Crystal record: AuAg2Sb4 (C2/m)

AuAg2Sb4 was modelled from AuAg2Sn4 (C2/m) by replacing Sn by Sb.

How was it computed?
Structure relaxed by PBEsol in our DFT code. Relaxed separately: the hybrid HSE06 (our DFT code) and the machine-learned potential PET-OMAD-S.

Computing times, on virtual CPUs of a shared AMD EPYC server
Method | k-points | One run
PBEsol (our DFT code) | 9×9×6 | 1.8 min on 1 CPU
mBEEF (VASP) | 9×9×6 | not given
HSE12s (our DFT code) | 7×7×5 | 2.2 min on 8 CPUs
HSE06 (our DFT code) | 7×7×5 | 2.3 min on 8 CPUs
PET-OMAD-S | n/a | under 1 s on 1 CPU
One run is the wall time to compute the 7-atom cell from scratch, at fixed geometry with those k-points, plus any analysis of its bands, orbitals and charges, which differs between methods.

A machine-learned potential finds that this structure, once disturbed, distorts and gains at least 7 meV per atom. PBEsol: This metal's shear constants change too much with the k-mesh or smearing to give. HSE06 tends to make a metal's bands too wide and its moments too large, so a GGA is often nearer to measurement. The density of states is a broadened average over interpolated bands, and can be 20% or more from the value at the Fermi level itself. The k-mesh alone can make changes of about 3% in the density of states, so its trend here is hardly resolved.

Where are the atoms?
data_AuAg2Sb4
_symmetry_space_group_name_H-M 'C2/m'
_symmetry_Int_Tables_number 12
_cell_length_a 13.185
_cell_length_b 4.409
_cell_length_c 6.108
_cell_angle_alpha 90
_cell_angle_beta 111.82
_cell_angle_gamma 90
loop_
_atom_site_label
_atom_site_fract_x
_atom_site_fract_y
_atom_site_fract_z
Ag1 0.2155 0 0.3474
Sb1 0.821 0 0.1569
Sb2 0.5568 0 0.3255
Au1 0 0 0

What is known of its stability?
At 0 K, PET-OMAD-S finds no imaginary vibration in a supercell of 56 atoms. In PBEsol it is unstable against its elements.

What does the calculation predict?
Formation energy (eV/atom): PBEsol gives 0.054, HSE06 gives 0.066, PET-OMAD-S gives 0.054
Volume per atom (Å³): PBEsol gives 23.54, HSE06 gives 24.88, PET-OMAD-S gives 23.45
Bulk modulus (GPa): PBEsol gives 76, PET-OMAD-S gives 74
Density of states at E_F (states/eV per atom): PBEsol gives 0.39, HSE06 gives 0.29

It has no band gap in PBEsol. It has none in HSE12s or HSE06 either. r2SCAN in our DFT code has no result, as it relaxes the crystal to another structure.